Relaxed structures: MgZn2In2O6

Biaxial strain was applied to MgZn2In2O6 in the (0001) plane. Positive strain is tensile. Indices refer to the conventional cell of the ordered crystal (R3m). The atoms and the rest of the lattice relaxed, so that the only stress is the imposed one.

MgZn2In2O6 (R3m), relaxed in PBE (SIESTA):
{"group": "R3m", "cell": {"a": 3.483, "c": 42.079}, "sites": [["In", "3a", 0, 0, 0.8632], ["In", "3a", 0, 0, 0.9993], ["Mg", "3a", 0, 0, 0.2603], ["O", "3a", 0, 0, 0.0842], ["O", "3a", 0, 0, 0.1992], ["O", "3a", 0, 0, 0.3079], ["O", "3a", 0, 0, 0.6909], ["O", "3a", 0, 0, 0.8108], ["O", "3a", 0, 0, 0.9155], ["Zn", "3a", 0, 0, 0.131], ["Zn", "3a", 0, 0, 0.7377]]}

MgZn2In2O6 (R3m), +0.8% biaxial strain in the (0001) plane, relaxed in PBEsol (VASP):
{"group": "R3m", "cell": {"a": 3.447, "c": 41.353}, "sites": [["In", "3a", 0, 0, 0.0008], ["In", "3a", 0, 0, 0.1366], ["Mg", "3a", 0, 0, 0.7395], ["O", "3a", 0, 0, 0.0842], ["O", "3a", 0, 0, 0.1891], ["O", "3a", 0, 0, 0.3094], ["O", "3a", 0, 0, 0.6919], ["O", "3a", 0, 0, 0.801], ["O", "3a", 0, 0, 0.9161], ["Zn", "3a", 0, 0, 0.2624], ["Zn", "3a", 0, 0, 0.869]]}

MgZn2In2O6 (R3m), +0.8% biaxial strain in the (0001) plane, relaxed in PBE (SIESTA):
{"group": "R3m", "cell": {"a": 3.512, "c": 41.773}, "sites": [["In", "3a", 0, 0, 0.8632], ["In", "3a", 0, 0, 0.9995], ["Mg", "3a", 0, 0, 0.2602], ["O", "3a", 0, 0, 0.0841], ["O", "3a", 0, 0, 0.1988], ["O", "3a", 0, 0, 0.3081], ["O", "3a", 0, 0, 0.6908], ["O", "3a", 0, 0, 0.8106], ["O", "3a", 0, 0, 0.9157], ["Zn", "3a", 0, 0, 0.1312], ["Zn", "3a", 0, 0, 0.738]]}

MgZn2In2O6 (R3m), +1.6% biaxial strain in the (0001) plane, relaxed in PBEsol (VASP):
{"group": "R3m", "cell": {"a": 3.475, "c": 41.067}, "sites": [["In", "3a", 0, 0, 0.8634], ["In", "3a", 0, 0, 0.9993], ["Mg", "3a", 0, 0, 0.2604], ["O", "3a", 0, 0, 0.0838], ["O", "3a", 0, 0, 0.1989], ["O", "3a", 0, 0, 0.3082], ["O", "3a", 0, 0, 0.6905], ["O", "3a", 0, 0, 0.8107], ["O", "3a", 0, 0, 0.916], ["Zn", "3a", 0, 0, 0.1312], ["Zn", "3a", 0, 0, 0.7377]]}

MgZn2In2O6 (R3m), +1.6% biaxial strain in the (0001) plane, relaxed in PBE (SIESTA):
{"group": "R3m", "cell": {"a": 3.54, "c": 41.446}, "sites": [["In", "3a", 0, 0, 0.8631], ["In", "3a", 0, 0, 0.9997], ["Mg", "3a", 0, 0, 0.2601], ["O", "3a", 0, 0, 0.084], ["O", "3a", 0, 0, 0.1983], ["O", "3a", 0, 0, 0.3083], ["O", "3a", 0, 0, 0.6908], ["O", "3a", 0, 0, 0.8102], ["O", "3a", 0, 0, 0.9157], ["Zn", "3a", 0, 0, 0.1314], ["Zn", "3a", 0, 0, 0.7384]]}

MgZn2In2O6 (R3m), +2.4% biaxial strain in the (0001) plane, relaxed in PBEsol (VASP):
{"group": "R3m", "cell": {"a": 3.502, "c": 40.779}, "sites": [["In", "3a", 0, 0, 0.8634], ["In", "3a", 0, 0, 0.9993], ["Mg", "3a", 0, 0, 0.2603], ["O", "3a", 0, 0, 0.0836], ["O", "3a", 0, 0, 0.1988], ["O", "3a", 0, 0, 0.3084], ["O", "3a", 0, 0, 0.6904], ["O", "3a", 0, 0, 0.8105], ["O", "3a", 0, 0, 0.9161], ["Zn", "3a", 0, 0, 0.1313], ["Zn", "3a", 0, 0, 0.7379]]}

MgZn2In2O6 (R3m), +2.4% biaxial strain in the (0001) plane, relaxed in PBE (SIESTA):
{"group": "R3m", "cell": {"a": 3.567, "c": 41.105}, "sites": [["In", "3a", 0, 0, 0.863], ["In", "3a", 0, 0, 0], ["Mg", "3a", 0, 0, 0.2601], ["O", "3a", 0, 0, 0.0838], ["O", "3a", 0, 0, 0.1978], ["O", "3a", 0, 0, 0.3086], ["O", "3a", 0, 0, 0.6909], ["O", "3a", 0, 0, 0.8098], ["O", "3a", 0, 0, 0.9158], ["Zn", "3a", 0, 0, 0.1315], ["Zn", "3a", 0, 0, 0.7389]]}

MgZn2In2O6 (R3m), +2.4% biaxial strain in the (0001) plane, other dimensions held, relaxed in PBEsol (VASP):
{"group": "R3m", "cell": {"a": 3.502, "c": 41.637}, "sites": [["In", "3a", 0, 0, 0.8634], ["In", "3a", 0, 0, 0.9993], ["Mg", "3a", 0, 0, 0.2604], ["O", "3a", 0, 0, 0.084], ["O", "3a", 0, 0, 0.1989], ["O", "3a", 0, 0, 0.3083], ["O", "3a", 0, 0, 0.6905], ["O", "3a", 0, 0, 0.811], ["O", "3a", 0, 0, 0.9157], ["Zn", "3a", 0, 0, 0.1311], ["Zn", "3a", 0, 0, 0.7375]]}

MgZn2In2O6 (R3m), +2.4% biaxial strain in the (0001) plane, other dimensions held, relaxed in PBE (SIESTA):
{"group": "R3m", "cell": {"a": 3.567, "c": 42.054}, "sites": [["In", "3a", 0, 0, 0.8632], ["In", "3a", 0, 0, 0.9996], ["Mg", "3a", 0, 0, 0.26], ["O", "3a", 0, 0, 0.0842], ["O", "3a", 0, 0, 0.1987], ["O", "3a", 0, 0, 0.3083], ["O", "3a", 0, 0, 0.6908], ["O", "3a", 0, 0, 0.8106], ["O", "3a", 0, 0, 0.9155], ["Zn", "3a", 0, 0, 0.1312], ["Zn", "3a", 0, 0, 0.7381]]}
